Relaxed structures: Ca3Au4Sn

In Ca3Au4Sn, one Sn atom in 4 was replaced by Ga or Pb. All runs used one cell of 32 atoms, in which the atoms and the lattice relaxed.

Ca3Au4Sn (R-3m), relaxed in r2SCAN+rVV10 (our DFT code):
{"group": "R-3m", "cell": {"a": 4.992, "c": 24.597}, "sites": [["Au", "6c", 0, 0, 0.1219], ["Au", "6c", 0, 0, 0.3737], ["Ca", "3a", 0, 0, 0], ["Ca", "6c", 0, 0, 0.2451], ["Sn", "3b", 0, 0, 0.5]]}

Ca3Au4Sn (R-3m), relaxed in MS0 (VASP):
{"group": "R-3m", "cell": {"a": 5.011, "c": 24.717}, "sites": [["Au", "6c", 0, 0, 0.1235], ["Au", "6c", 0, 0, 0.3775], ["Ca", "3a", 0, 0, 0], ["Ca", "6c", 0, 0, 0.2461], ["Sn", "3b", 0, 0, 0.5]]}

Ga substituting for Sn in Ca3Au4Sn (R-3m), 1 in 4, relaxed in r2SCAN (our DFT code):
{"group": "R-3m", "cell": {"a": 10.046, "c": 24.613}, "sites": [["Au", "6c", 0, 0, 0.1155], ["Au", "6c", 0, 0, 0.3779], ["Au", "18h", 0, 0.5, 0.1264], ["Au", "18h", 0.0087, 0.5043, 0.6219], ["Ca", "3b", 0, 0, 0.5], ["Ca", "6c", 0, 0, 0.2553], ["Ca", "9d", 0, 0.5, 0.5], ["Ca", "18h", 0.002, 0.501, 0.2555], ["Ga", "3a", 0, 0, 0], ["Sn", "9e", 0, 0.5, 0]]}

Ga substituting for Sn in Ca3Au4Sn (R-3m), 1 in 4, relaxed in PBEsol (our DFT code):
{"group": "R-3m", "cell": {"a": 9.931, "c": 24.341}, "sites": [["Au", "6c", 0, 0, 0.1154], ["Au", "6c", 0, 0, 0.3768], ["Au", "18h", 0.0002, 0.5001, 0.1251], ["Au", "18h", 0.0093, 0.5046, 0.6231], ["Ca", "3b", 0, 0, 0.5], ["Ca", "6c", 0, 0, 0.254], ["Ca", "9d", 0, 0.5, 0.5], ["Ca", "18h", 0.0019, 0.501, 0.2543], ["Ga", "3a", 0, 0, 0], ["Sn", "9e", 0, 0.5, 0]]}

Ga substituting for Sn in Ca3Au4Sn (R-3m), 1 in 4, relaxed in r2SCAN+rVV10 (our DFT code):
{"group": "R-3m", "cell": {"a": 9.974, "c": 24.444}, "sites": [["Au", "6c", 0, 0, 0.1162], ["Au", "6c", 0, 0, 0.3775], ["Au", "18h", 0.0001, 0.5, 0.1259], ["Au", "18h", 0.0093, 0.5046, 0.6224], ["Ca", "3b", 0, 0, 0.5], ["Ca", "6c", 0, 0, 0.2548], ["Ca", "9d", 0, 0.5, 0.5], ["Ca", "18h", 0.0019, 0.501, 0.255], ["Ga", "3a", 0, 0, 0], ["Sn", "9e", 0, 0.5, 0]]}

Ga substituting for Sn in Ca3Au4Sn (R-3m), 1 in 4, relaxed in MS0 (VASP):
{"group": "R-3m", "cell": {"a": 10.028, "c": 24.558}, "sites": [["Au", "6c", 0, 0, 0.1104], ["Au", "6c", 0, 0, 0.3766], ["Au", "18h", 0.0003, 0.5002, 0.1218], ["Au", "18h", 0.0073, 0.5036, 0.6232], ["Ca", "3b", 0, 0, 0.5], ["Ca", "6c", 0, 0, 0.2545], ["Ca", "9d", 0, 0.5, 0.5], ["Ca", "18h", 0.0015, 0.5007, 0.2544], ["Ga", "3a", 0, 0, 0], ["Sn", "9e", 0, 0.5, 0]]}

Pb substituting for Sn in Ca3Au4Sn (R-3m), 1 in 4, relaxed in r2SCAN (our DFT code):
{"group": "R-3m", "cell": {"a": 10.075, "c": 24.85}, "sites": [["Au", "6c", 0, 0, 0.1307], ["Au", "6c", 0, 0, 0.3788], ["Au", "18h", 0.0007, 0.5003, 0.8728], ["Au", "18h", 0.0058, 0.5029, 0.3786], ["Ca", "3b", 0, 0, 0.5], ["Ca", "6c", 0, 0, 0.2556], ["Ca", "9d", 0, 0.5, 0.5], ["Ca", "18h", 0.0004, 0.5002, 0.7448], ["Pb", "3a", 0, 0, 0], ["Sn", "9e", 0, 0.5, 0]]}

Pb substituting for Sn in Ca3Au4Sn (R-3m), 1 in 4, relaxed in PBEsol (our DFT code):
{"group": "R-3m", "cell": {"a": 9.964, "c": 24.547}, "sites": [["Au", "6c", 0, 0, 0.1224], ["Au", "6c", 0, 0, 0.3708], ["Au", "18h", 0.0004, 0.5002, 0.3747], ["Au", "18h", 0.0066, 0.5033, 0.8776], ["Ca", "3a", 0, 0, 0], ["Ca", "6c", 0, 0, 0.2457], ["Ca", "9e", 0, 0.5, 0], ["Ca", "18h", 0.0009, 0.5004, 0.2459], ["Pb", "3b", 0, 0, 0.5], ["Sn", "9d", 0, 0.5, 0.5]]}

Pb substituting for Sn in Ca3Au4Sn (R-3m), 1 in 4, relaxed in r2SCAN+rVV10 (our DFT code):
{"group": "R-3m", "cell": {"a": 10.005, "c": 24.661}, "sites": [["Au", "6c", 0, 0, 0.13], ["Au", "6c", 0, 0, 0.3785], ["Au", "18h", 0.0006, 0.5003, 0.8736], ["Au", "18h", 0.0059, 0.503, 0.3784], ["Ca", "3b", 0, 0, 0.5], ["Ca", "6c", 0, 0, 0.2552], ["Ca", "9d", 0, 0.5, 0.5], ["Ca", "18h", 0.0006, 0.5003, 0.7452], ["Pb", "3a", 0, 0, 0], ["Sn", "9e", 0, 0.5, 0]]}

Pb substituting for Sn in Ca3Au4Sn (R-3m), 1 in 4, relaxed in MS0 (VASP):
{"group": "R-3m", "cell": {"a": 10.047, "c": 24.766}, "sites": [["Au", "6c", 0, 0, 0.1277], ["Au", "6c", 0, 0, 0.3771], ["Au", "18h", 0.0005, 0.5003, 0.8776], ["Au", "18h", 0.0078, 0.5039, 0.3771], ["Ca", "3b", 0, 0, 0.5], ["Ca", "6c", 0, 0, 0.2542], ["Ca", "9d", 0, 0.5, 0.5], ["Ca", "18h", 0.0013, 0.5007, 0.7457], ["Pb", "3a", 0, 0, 0], ["Sn", "9e", 0, 0.5, 0]]}
